Relaxed structures: BaNiSe2

Biaxial strain was applied to BaNiSe2 in the (0001) plane. Positive strain is tensile. Indices refer to the conventional cell of the ordered crystal (R-3m). The atoms and the rest of the lattice relaxed, so that the only stress is the imposed one.

BaNiSe2 (R-3m), -1% biaxial strain in the (0001) plane, spin-polarized, relaxed in PBEsol (VASP):
{"group": "R-3m", "cell": {"a": 4.047, "c": 19.67}, "sites": [["Ba", "3b", 0, 0, 0.5], ["Ni", "3a", 0, 0, 0], ["Se", "6c", 0, 0, 0.2746]]}

BaNiSe2 (R-3m), +1% biaxial strain in the (0001) plane, spin-polarized, relaxed in PBEsol (VASP):
{"group": "R-3m", "cell": {"a": 4.129, "c": 19.28}, "sites": [["Ba", "3b", 0, 0, 0.5], ["Ni", "3a", 0, 0, 0], ["Se", "6c", 0, 0, 0.2747]]}

BaNiSe2 (R-3m), +2% biaxial strain in the (0001) plane, spin-polarized, relaxed in PBEsol (VASP):
{"group": "R-3m", "cell": {"a": 4.17, "c": 19.077}, "sites": [["Ba", "3b", 0, 0, 0.5], ["Ni", "3a", 0, 0, 0], ["Se", "6c", 0, 0, 0.2747]]}

BaNiSe2 (R-3m), +2% biaxial strain in the (0001) plane, other dimensions held, spin-polarized, relaxed in PBEsol (VASP):
{"group": "R-3m", "cell": {"a": 4.17, "c": 19.479}, "sites": [["Ba", "3b", 0, 0, 0.5], ["Ni", "3a", 0, 0, 0], ["Se", "6c", 0, 0, 0.2746]]}
